Cubic Hf3ZrCo4Ni4In4 from first principles

This crystal was modelled from HfCoNiIn (F-43m) by replacing 25% of the Hf by Zr in an ordered pattern.

The geometry is from r2SCAN (our DFT code, 500 eV cutoff) under symmetry constraints. Values from the hybrid HSE06 (our DFT code) and PBEsol (VASP) follow a separate relaxation.

Computing times, on virtual CPUs of a shared AMD EPYC server
Method | k-points | One run
r2SCAN (our DFT code) | 5×5×5 | 3.5 min on 1 CPU
r2SCAN (VASP) | 5×5×5 | not given
PBEsol (VASP) | 5×5×5 | not given
r2SCAN+rVV10 (our DFT code) | 5×5×5 | 80 s on 2 CPUs
HSE06 (our DFT code) | 5×5×5 | 2.1 min on 16 CPUs
HSE12s (our DFT code) | 5×5×5 | 2.4 min on 16 CPUs
PBEsol+DMFT (w2dynamics) | 6×6×6 | not given
One run is the wall time to compute the 16-atom cell from scratch, at fixed geometry with those k-points, plus any analysis of its bands, orbitals and charges, which differs between methods. DMFT's k-points and times are for primitive cells, which can have fewer atoms, and one run covers its bands and all the iterations of its loop.

r2SCAN tends to overstate a metal's moments. HSE06 tends to make a metal's bands too wide and its moments too large, so a GGA is often nearer to measurement. The density of states is a broadened average over interpolated bands, and can be 20% or more from the value at the Fermi level itself. Bulk Hf3ZrCo4Ni4In4 was computed with parallel spins. At its relaxed geometry under PBEsol, the lower of two antiparallel starts ends within 15 meV per magnetic atom, so the true order is left open. That test may not hold for r2SCAN, which finds much larger moments.

data_Hf3ZrCo4Ni4In4
_symmetry_space_group_name_H-M 'P-43m'
_symmetry_Int_Tables_number 215
_cell_length_a 6.269
_cell_length_b 6.269
_cell_length_c 6.269
_cell_angle_alpha 90
_cell_angle_beta 90
_cell_angle_gamma 90
loop_
_atom_site_label
_atom_site_fract_x
_atom_site_fract_y
_atom_site_fract_z
Co1 0.2514 0.2514 0.7486
Ni1 0.2515 0.2515 0.2515
In1 0.5 0.5 0.5
In2 0 0 0.5
Zr1 0 0 0
Hf1 0 0.5 0.5

At 0 K, the machine-learned potential SevenNet-l3i5 finds no imaginary vibration at the zone centre.

Property | r2SCAN | HSE06 | PBEsol
Formation energy (eV/atom) | −0.384 | −0.524 | −0.368
Spin moment per atom (μB) | 0.49 | 0.50 | 0.17
Volume per atom (Å³) | 15.40 | 15.61 | 14.79
Density of states within 0.4 eV of E_F (states/eV per atom) | 0.29 | 0.15 | 0.79

It has no band gap in r2SCAN. It has none in HSE06 or HSE12s either. Dynamical mean-field theory (PBEsol+DMFT in w2dynamics; U = 7.3 eV and J = 0.88 eV on Co d; U = 8.5 eV and J = 0.93 eV on Ni d) describes the paramagnet at 600 K. Such results depend on U and J. The paramagnet is a metal whose quasiparticles are damped, so its mass enhancement is rough. It has a mass enhancement of 1.9 and no large unscreened d moment.